Relaxed structures: Ga5AlP4Sb2

In Ga5AlP4Sb2, one Sb atom in 8 was replaced by Si, Se or Te. All runs used one cell of 48 atoms, in which the atoms and the lattice relaxed.

Ga5AlP4Sb2 (Pmm2), relaxed in r2SCAN+D3(BJ)-ATM:
{"group": "Pmm2", "cell": {"a": 3.997, "b": 12.02, "c": 5.656}, "sites": [["Al", "1b", 0, 0.5, 0.9844], ["Ga", "1c", 0.5, 0, 0.4816], ["Ga", "2g", 0, 0.17, 0.0354], ["Ga", "2h", 0.5, 0.3488, 0.4833], ["P", "1a", 0, 0, 0.2535], ["P", "1d", 0.5, 0.5, 0.7473], ["P", "2g", 0, 0.3425, 0.2472], ["Sb", "2h", 0.5, 0.1733, 0.7507]]}

Si substituting for Sb in Ga5AlP4Sb2 (Pmm2), 1 in 8, relaxed in r2SCAN:
48
Lattice="7.9264 -0.0006 5.6924 -7.9264 -0.0006 5.6924 0 -12.032 0.0013" pbc="T T T"
Al -0.003 -6.033 0.076
Sb -1.982 -9.947 1.43
P -1.982 -6.021 1.442
P 1.975 -6.032 1.446
Sb -1.982 -2.084 1.426
Sb 1.972 -2.069 1.429
Ga -1.982 -4.202 2.94
Ga 1.975 -4.2 2.926
Ga 1.964 -12.013 2.972
Ga 1.97 -7.852 2.96
Ga -1.982 -7.831 2.955
Ga -1.982 -0.002 2.961
P 3.985 -12.022 4.219
P -3.948 -12.013 4.29
P -0.015 -12.013 4.29
P -3.951 -7.933 4.317
P -0.013 -7.933 4.317
P 3.983 -7.921 4.262
P -3.965 -4.122 4.294
P 0.002 -4.122 4.294
P 3.959 -4.124 4.285
Ga 3.945 -9.985 5.458
Ga -3.949 -2.044 5.481
Ga -0.014 -2.044 5.481
Ga 3.969 -2.033 5.451
Ga -3.795 -9.983 5.589
Ga -0.168 -9.983 5.589
Al -3.956 -6.026 5.786
Al -0.007 -6.026 5.786
Al 3.966 -6.033 5.768
Sb -5.915 -9.948 7.116
Si -1.982 -9.939 7.139
Sb 1.952 -9.948 7.116
P -1.982 -6.035 7.143
P 1.989 -6.033 7.139
Sb 1.991 -2.07 7.122
Sb -1.982 -2.058 7.151
Ga -1.982 -11.87 8.519
Ga -1.982 -7.98 8.511
Ga -1.982 -4.209 8.626
Ga 1.989 -4.201 8.619
Ga 1.999 -12.013 8.664
Ga 1.993 -7.852 8.653
P -0.022 -12.022 9.912
P -0.02 -7.922 9.955
P 0.004 -4.124 9.977
Ga -0.006 -2.033 11.144
Ga 0.018 -9.986 11.15

Si substituting for Sb in Ga5AlP4Sb2 (Pmm2), 1 in 8, relaxed in PBEsol:
48
Lattice="7.9111 -0.0007 5.6744 -7.9111 -0.0007 5.6744 0 -11.988 0.0014" pbc="T T T"
Al -0.003 -6.013 0.077
Sb -1.978 -9.907 1.423
P -1.978 -6 1.437
P 1.971 -6.012 1.441
Sb -1.978 -2.079 1.421
Sb 1.967 -2.062 1.424
Ga -1.978 -4.19 2.936
Ga 1.97 -4.187 2.92
Ga 1.96 -11.965 2.964
Ga -1.978 -7.802 2.951
Ga 1.966 -7.824 2.955
Ga -1.978 0 2.954
P 3.98 -11.977 4.203
P 3.978 -7.893 4.245
P -3.941 -11.967 4.277
P -0.014 -11.967 4.277
P -3.944 -7.908 4.303
P -0.011 -7.908 4.303
P -3.958 -4.107 4.28
P 0.003 -4.107 4.28
P 3.951 -4.109 4.269
Ga 3.939 -9.949 5.442
Ga 3.961 -2.025 5.431
Ga -3.941 -2.036 5.463
Ga -0.014 -2.036 5.463
Ga -3.787 -9.948 5.574
Ga -0.169 -9.948 5.574
Al -3.949 -6.005 5.769
Al -0.006 -6.005 5.769
Al 3.958 -6.013 5.751
Sb -5.903 -9.909 7.087
Si -1.978 -9.898 7.111
Sb 1.947 -9.909 7.087
P -1.978 -6.014 7.12
P 1.985 -6.013 7.115
Sb -1.978 -2.052 7.131
Sb 1.988 -2.062 7.098
Ga -1.978 -11.823 8.493
Ga -1.978 -7.95 8.488
Ga 1.996 -11.966 8.638
Ga 1.989 -7.824 8.629
Ga -1.978 -4.197 8.604
Ga 1.985 -4.187 8.594
P -0.025 -11.978 9.877
P -0.023 -7.894 9.919
P 0.005 -4.109 9.944
Ga 0.017 -9.95 11.117
Ga -0.006 -2.025 11.106

Si substituting for Sb in Ga5AlP4Sb2 (Pmm2), 1 in 8, relaxed in r2SCAN+D3(BJ)-ATM:
48
Lattice="7.887 -0.0005 5.6745 -7.887 -0.0005 5.6745 0 -11.9928 0.0011" pbc="T T T"
Al -0.003 -6.013 0.076
Sb -1.972 -9.913 1.428
P -1.972 -6 1.438
P 1.965 -6.013 1.442
Sb -1.972 -2.079 1.423
Sb 1.962 -2.063 1.427
Ga -1.972 -7.804 2.946
Ga -1.972 -4.189 2.932
Ga 1.965 -4.187 2.917
Ga -1.972 -0.003 2.949
Ga 1.955 -11.974 2.961
Ga 1.961 -7.825 2.951
P 3.967 -11.983 4.206
P 3.965 -7.894 4.25
P -3.929 -11.974 4.276
P -0.015 -11.974 4.276
P -3.931 -7.907 4.304
P -0.012 -7.907 4.304
P -3.946 -4.11 4.282
P 0.002 -4.11 4.282
P 3.939 -4.111 4.272
Ga 3.926 -9.953 5.436
Ga 3.949 -2.026 5.431
Ga -3.929 -2.038 5.461
Ga -0.014 -2.038 5.461
Ga -3.773 -9.951 5.566
Ga -0.17 -9.951 5.566
Al -3.937 -6.006 5.768
Al -0.006 -6.006 5.768
Al 3.947 -6.013 5.75
Sb -5.884 -9.914 7.095
Si -1.972 -9.905 7.12
Sb 1.941 -9.914 7.095
P -1.972 -6.015 7.122
P 1.979 -6.013 7.117
Sb -1.972 -2.052 7.131
Sb 1.982 -2.064 7.101
Ga -1.972 -11.832 8.491
Ga -1.972 -7.952 8.485
Ga 1.989 -11.975 8.636
Ga 1.983 -7.825 8.626
Ga -1.972 -4.196 8.6
Ga 1.979 -4.188 8.592
P -0.023 -11.984 9.881
P -0.021 -7.894 9.924
P 0.004 -4.111 9.947
Ga 0.018 -9.953 11.111
Ga -0.006 -2.027 11.105

Se substituting for Sb in Ga5AlP4Sb2 (Pmm2), 1 in 8, relaxed in r2SCAN:
48
Lattice="7.9989 0.0028 5.6386 -7.9989 0.0028 5.6386 0 -12.1048 -0.006" pbc="T T T"
Al -0.011 -6.052 0.063
Sb -2 -10.006 1.404
P 1.982 -6.062 1.419
P -2 -6.049 1.413
Sb -2 -2.102 1.409
Sb 1.977 -2.079 1.404
Ga 1.974 -12.1 2.941
Ga -2 -7.874 2.899
Ga 1.981 -7.88 2.92
Ga -2 -4.231 2.915
Ga 1.986 -4.221 2.897
Ga -2 -0.003 2.919
P -3.966 -12.1 4.242
P -0.034 -12.1 4.242
P 3.999 -12.074 4.188
P 3.997 -7.968 4.225
P -3.999 -4.159 4.249
P 0 -4.159 4.249
P 3.992 -4.148 4.231
P -3.97 -7.952 4.266
P -0.03 -7.952 4.266
Ga -3.96 -10.04 5.446
Ga -0.04 -10.04 5.446
Ga 3.979 -10.039 5.43
Ga -4.012 -2.071 5.431
Ga 0.012 -2.071 5.431
Ga 4.018 -2.052 5.407
Al -4.011 -6.051 5.724
Al 0.012 -6.051 5.724
Al 4.01 -6.049 5.702
P -2 -6.07 7.049
Sb -2 -2.091 7.033
Sb 2.023 -2.076 7.042
Sb -5.968 -10.004 7.062
Se -2 -9.998 7.055
Sb 1.969 -10.004 7.062
P 2.018 -6.06 7.057
Ga -2 -12.089 8.536
Ga -2 -7.876 8.549
Ga 2.013 -4.218 8.535
Ga 2.025 -12.097 8.58
Ga 2.018 -7.877 8.559
Ga -2 -4.23 8.556
P 0.001 -12.072 9.827
P 0.003 -7.966 9.864
P 0.008 -4.145 9.87
Ga -0.019 -2.049 11.046
Ga 0.02 -10.036 11.068

Se substituting for Sb in Ga5AlP4Sb2 (Pmm2), 1 in 8, relaxed in PBEsol:
48
Lattice="7.9748 0.0033 5.6239 -7.9748 0.0033 5.6239 0 -12.0721 -0.007" pbc="T T T"
Al -0.012 -6.036 0.062
P -1.994 -6.032 1.409
P 1.974 -6.047 1.416
Sb -1.994 -2.1 1.407
Sb 1.968 -2.074 1.4
Ga 1.966 -12.067 2.934
Ga 1.973 -7.857 2.917
Ga -1.994 -7.85 2.893
Ga -1.994 -4.223 2.911
Ga 1.98 -4.21 2.889
Ga -1.994 -0.002 2.91
P -3.952 -12.068 4.232
P -0.035 -12.068 4.232
P 3.987 -12.041 4.175
P 3.984 -7.948 4.213
P -3.988 -4.145 4.237
P 0.001 -4.145 4.237
P 3.978 -4.134 4.218
P -3.957 -7.932 4.255
P -0.031 -7.932 4.255
Ga -3.943 -10.013 5.433
Ga -0.044 -10.013 5.433
Ga 3.965 -10.011 5.411
Ga -4.001 -2.066 5.415
Ga 0.013 -2.066 5.415
Ga 4.009 -2.044 5.386
Al -4.001 -6.033 5.711
Al 0.014 -6.033 5.711
Al 3.999 -6.033 5.686
Sb -5.95 -9.974 7.045
Se -1.994 -9.967 7.038
Sb 1.962 -9.974 7.045
Sb 5.981 -9.972 7.022
P -1.994 -6.052 7.029
P 2.014 -6.044 7.039
Sb -1.994 -2.092 7.016
Sb 2.02 -2.07 7.023
Ga -1.994 -12.053 8.505
Ga -1.994 -7.857 8.524
Ga 2.015 -7.854 8.541
Ga -1.994 -4.224 8.537
Ga 2.007 -4.207 8.512
Ga 2.022 -12.064 8.558
P 0.001 -12.038 9.798
P 0.003 -7.944 9.836
P 0.009 -4.131 9.842
Ga 0.023 -10.008 11.035
Ga -0.022 -2.041 11.01

Se substituting for Sb in Ga5AlP4Sb2 (Pmm2), 1 in 8, relaxed in r2SCAN+D3(BJ)-ATM:
48
Lattice="7.9677 0.0025 5.6126 -7.9677 0.0025 5.6126 0 -12.0633 -0.0052" pbc="T T T"
Al -0.012 -6.032 0.063
Sb 2.021 -9.972 1.419
P -1.992 -6.028 1.407
P 1.973 -6.043 1.412
Sb -1.992 -2.096 1.403
Sb 1.967 -2.072 1.398
Ga 1.965 -12.059 2.929
Ga 1.972 -7.853 2.91
Ga -1.992 -7.846 2.888
Ga -1.992 -4.216 2.904
Ga 1.978 -4.207 2.884
Ga -1.992 -0.003 2.904
P -3.949 -12.058 4.226
P -0.035 -12.058 4.226
P 3.984 -12.032 4.168
P -3.954 -7.926 4.249
P -0.03 -7.926 4.249
P 3.983 -7.941 4.205
P -3.984 -4.145 4.23
P 0.001 -4.145 4.23
P 3.976 -4.135 4.211
Ga -3.945 -10.006 5.423
Ga -0.039 -10.006 5.423
Ga 3.964 -10.004 5.402
Ga -3.997 -2.064 5.406
Ga 0.013 -2.064 5.406
Ga 4.004 -2.045 5.377
Al -3.997 -6.03 5.699
Al 0.013 -6.03 5.699
Al 3.996 -6.029 5.676
Se -1.992 -9.963 7.024
Sb 1.963 -9.97 7.032
Sb 5.976 -9.968 7.01
P -1.992 -6.049 7.015
P 2.011 -6.04 7.025
Sb -1.992 -2.087 7.003
Sb 2.017 -2.07 7.011
Ga 2.019 -12.056 8.542
Ga -1.992 -12.047 8.493
Ga 2.012 -7.85 8.522
Ga -1.992 -7.849 8.508
Ga -1.992 -4.219 8.518
Ga 2.006 -4.205 8.496
P -0.001 -12.03 9.781
P 0.001 -7.939 9.818
P 0.008 -4.133 9.824
Ga 0.02 -10.001 11.015
Ga -0.02 -2.043 10.99

Te substituting for Sb in Ga5AlP4Sb2 (Pmm2), 1 in 8, relaxed in r2SCAN:
48
Lattice="8.0249 0.0013 5.6474 -8.0249 0.0013 5.6474 0 -12.1497 -0.0028" pbc="T T T"
Al -0.004 -6.066 0.08
Sb -2.006 -10.042 1.414
Sb 2.011 -10.044 1.426
P -2.006 -6.068 1.42
P 2.001 -6.073 1.423
Sb -2.006 -2.111 1.415
Sb 2 -2.105 1.411
Ga -2.006 -7.898 2.902
Ga 2.003 -7.899 2.912
Ga -2.006 -4.245 2.922
Ga 2.002 -4.24 2.915
Ga -2.006 -0.005 2.919
Ga 2.001 -0.009 2.933
P 4.003 -12.14 4.228
P 4.009 -4.167 4.248
P -4 -0.009 4.225
P -0.012 -0.009 4.225
P -4.001 -7.963 4.25
P -0.011 -7.963 4.25
P 4.004 -7.982 4.256
P -4.012 -4.175 4.253
P 0 -4.175 4.253
Ga -4.078 -10.075 5.375
Ga 0.065 -10.075 5.375
Ga 4.009 -10.076 5.443
Ga -4.025 -2.081 5.433
Ga 0.012 -2.081 5.433
Ga 4.018 -2.075 5.438
Al -4.02 -6.068 5.731
Al 0.008 -6.068 5.731
Al 4.017 -6.064 5.727
Sb -2.006 -2.117 7.039
Te -2.006 -10.045 7.065
Sb 2.001 -10.043 7.073
P -2.006 -6.073 7.064
P 2.012 -6.072 7.071
Sb 2.012 -2.104 7.059
Ga 2.01 -7.898 8.559
Ga -2.006 -7.824 8.624
Ga -2.006 -4.239 8.572
Ga 2.011 -4.238 8.563
Ga -2.006 -0.082 8.632
Ga 2.011 -0.007 8.58
P 0.009 -12.139 9.875
P 0.009 -7.981 9.903
P 0.004 -4.165 9.896
Ga 0.003 -10.075 11.09
Ga -0.006 -2.074 11.086

Te substituting for Sb in Ga5AlP4Sb2 (Pmm2), 1 in 8, relaxed in PBEsol:
48
Lattice="8.001 0.0013 5.6293 -8.001 0.0013 5.6293 0 -12.1181 -0.0027" pbc="T T T"
Al -0.005 -6.05 0.08
Sb -2 -10.012 1.41
Sb 2.005 -10.016 1.425
P -2 -6.051 1.416
P 1.993 -6.058 1.42
Sb -2 -2.11 1.411
Sb 1.992 -2.102 1.407
Ga -2 -7.875 2.895
Ga 1.995 -7.876 2.907
Ga -2 -4.237 2.916
Ga 1.995 -4.231 2.908
Ga -2 -0.005 2.908
Ga 1.993 -0.009 2.924
P 3.99 -12.108 4.214
P 3.99 -7.963 4.242
P -3.988 -7.943 4.237
P -0.012 -7.943 4.237
P -4.001 -4.163 4.239
P 0 -4.163 4.239
P 3.996 -4.154 4.233
P -3.986 -0.01 4.212
P -0.014 -0.01 4.212
Ga -4.064 -10.049 5.358
Ga 0.063 -10.049 5.358
Ga 3.996 -10.05 5.422
Ga -4.014 -2.075 5.412
Ga 0.013 -2.075 5.412
Ga 4.008 -2.069 5.414
Al -4.01 -6.052 5.715
Al 0.009 -6.052 5.715
Al 4.006 -6.048 5.709
Te -2 -10.016 7.043
P -2 -6.057 7.04
P 2.007 -6.056 7.049
Sb -2 -2.117 7.016
Sb 2.009 -2.101 7.037
Sb 1.995 -10.014 7.054
Ga 2.005 -7.875 8.537
Ga -2 -4.232 8.548
Ga 2.005 -4.23 8.537
Ga -2 -7.804 8.597
Ga -2 -0.08 8.6
Ga 2.007 -0.008 8.554
P 0.011 -12.107 9.843
P 0.01 -7.962 9.871
P 0.004 -4.153 9.862
Ga -0.007 -2.067 11.043
Ga 0.005 -10.048 11.051

Te substituting for Sb in Ga5AlP4Sb2 (Pmm2), 1 in 8, relaxed in r2SCAN+D3(BJ)-ATM:
48
Lattice="7.9931 0.0012 5.6228 -7.9931 0.0012 5.6228 0 -12.1081 -0.0026" pbc="T T T"
Al -0.005 -6.045 0.08
Sb -1.998 -10.006 1.409
Sb 2.003 -10.009 1.421
P 1.992 -6.052 1.417
P -1.998 -6.047 1.413
Sb -1.998 -2.105 1.409
Sb 1.992 -2.099 1.406
Ga -1.998 -7.87 2.891
Ga 1.994 -7.871 2.901
Ga -1.998 -4.232 2.91
Ga 1.994 -4.226 2.903
Ga -1.998 -0.005 2.906
Ga 1.993 -0.009 2.92
P 3.987 -12.099 4.209
P 3.988 -7.955 4.237
P -3.985 -7.936 4.233
P -0.012 -7.936 4.233
P -3.997 -4.162 4.235
P 0 -4.162 4.235
P 3.993 -4.153 4.23
P -3.984 -0.01 4.207
P -0.013 -0.01 4.207
Ga -4.061 -10.041 5.351
Ga 0.065 -10.041 5.351
Ga 3.993 -10.041 5.417
Ga -4.009 -2.074 5.407
Ga 0.012 -2.074 5.407
Ga 4.003 -2.068 5.412
Al -4.005 -6.047 5.707
Al 0.008 -6.047 5.707
Al 4.001 -6.044 5.703
Te -1.998 -10.009 7.035
Sb 1.993 -10.008 7.044
P -1.998 -6.053 7.032
P 2.004 -6.051 7.04
Sb -1.998 -2.111 7.008
Sb 2.005 -2.098 7.029
Ga 2.002 -7.87 8.524
Ga -1.998 -4.226 8.536
Ga 2.003 -4.225 8.526
Ga 2.004 -0.007 8.543
Ga -1.998 -7.797 8.587
Ga -1.998 -0.081 8.592
P 0.009 -12.097 9.832
P 0.009 -7.954 9.86
P 0.004 -4.152 9.852
Ga 0.003 -10.04 11.04
Ga -0.006 -2.067 11.034
